Crystal record: Zn2SiGeAs4 (Ama2)

This crystal was derived from ZnGeAs2 (I-42d) by rearranging the Zn and Ge atoms into a pattern of space group Ama2, then replacing 50% of the Ge by Si in an ordered pattern.

r2SCAN: meta-GGA DFT (VASP), gave the structure
PBEsol: plane-wave DFT (GPAW), relaxed for itself
SevenNet-l3i5: machine-learned potential, relaxed for itself

Computing times, on virtual CPUs of a shared Intel Xeon server
Method | k-points | One run
r2SCAN (VASP) | 5×5×4 | not given
r2SCAN (GPAW) | 5×5×4 | 27 min on 8 CPUs
PBEsol (GPAW) | 5×5×4 | 6.4 min on 4 CPUs
MGGAC (VASP) | 5×5×4 | not given
HSE06 (VASP) | 6×6×4 | not given
SevenNet-l3i5 | n/a | under 1 s on 1 CPU
One run is the wall time to compute the 16-atom cell from scratch, at fixed geometry with those k-points, plus any analysis of its bands, orbitals and charges, which differs between methods. HSE06 (VASP) takes its exact exchange from every second k-point along each axis.

The density of states is a broadened average over interpolated bands, and can be 20% or more from the value at the Fermi level itself.

data_Zn2SiGeAs4
_symmetry_space_group_name_H-M 'Ama2'
_symmetry_Int_Tables_number 40
_cell_length_a 7.983
_cell_length_b 7.965
_cell_length_c 11.136
_cell_angle_alpha 90
_cell_angle_beta 90
_cell_angle_gamma 90
loop_
_atom_site_label
_atom_site_fract_x
_atom_site_fract_y
_atom_site_fract_z
Zn1 0.25 0.2327 0.2513
Zn2 0 0 0.0081
Ge1 0 0 0.4922
Si1 0.75 0.2353 0.2491
As1 0.25 0.0041 0.6312
As2 0.75 0.008 0.1232
As3 0.007 0.2416 0.8725

Formation energy (eV/atom): r2SCAN gives −0.215, PBEsol gives −0.111, SevenNet-l3i5 gives −0.160
Volume per atom (Å³): r2SCAN gives 22.13, PBEsol gives 21.99, SevenNet-l3i5 gives 23.08
Bulk modulus (GPa): SevenNet-l3i5 gives 58
Density of states within 0.4 eV of E_F (states/eV per atom): r2SCAN gives 0.09, PBEsol gives 0.12

It has no band gap in r2SCAN.

At 0 K, SevenNet-l3i5 finds no imaginary vibration in a supercell of 64 atoms. Its r2SCAN energy of mixing from ZnGeAs2 and ZnSiAs2 in the Ama2 structure is −7 meV/atom.